Al3Sn (Pm-3n)

Al3Sn was derived from Zr3Sn (Pm-3n) by replacing Zr by Al.

Method
We optimised the atoms and lattice with plane-wave PBEsol in VASP, keeping the symmetry. For comparison we relaxed it with the machine-learned potential MACE-MPA-0.

Computing times, on virtual CPUs of a shared server
Method | k-points | One run
PBEsol (VASP) | 7×7×7 | not given
r2SCAN (GPAW) | 7×7×7 | 4.5 min on 2 CPUs
MACE-MPA-0 | n/a | under 1 s on 1 CPU
One run is the wall time to compute the 8-atom cell from scratch, at fixed geometry with those k-points, plus any analysis of its bands, orbitals and charges, which differs between methods.

A machine-learned potential finds that this structure, once disturbed, distorts and gains at least 70 meV per atom. The density of states is a broadened average over interpolated bands, and can be 20% or more from the value at the Fermi level itself. PBEsol: This metal's shear constants change too much with the k-mesh or smearing to give.

Structure
data_Al3Sn
_symmetry_space_group_name_H-M 'Pm-3n'
_symmetry_Int_Tables_number 223
_cell_length_a 5.389
_cell_length_b 5.389
_cell_length_c 5.389
_cell_angle_alpha 90
_cell_angle_beta 90
_cell_angle_gamma 90
loop_
_atom_site_label
_atom_site_fract_x
_atom_site_fract_y
_atom_site_fract_z
Al1 0 0.5 0.25
Sn1 0 0 0

Properties
Property | PBEsol | MACE-MPA-0
Formation energy (eV/atom) | 0.205 | 0.210
Volume per atom (Å³) | 19.56 | 19.99
Density of states at E_F (states/eV per atom) | 0.59 | n/a
Highest phonon at Γ (cm⁻¹) | 340 | 308

It has no band gap in PBEsol. With 9×9×9 k-points in place of 7×7×7, PBEsol gives a density of states at E_F of 0.46 states/eV per atom.

Stability
At 0 K, PBEsol finds it unstable against strain. In PBEsol it is unstable against its elements.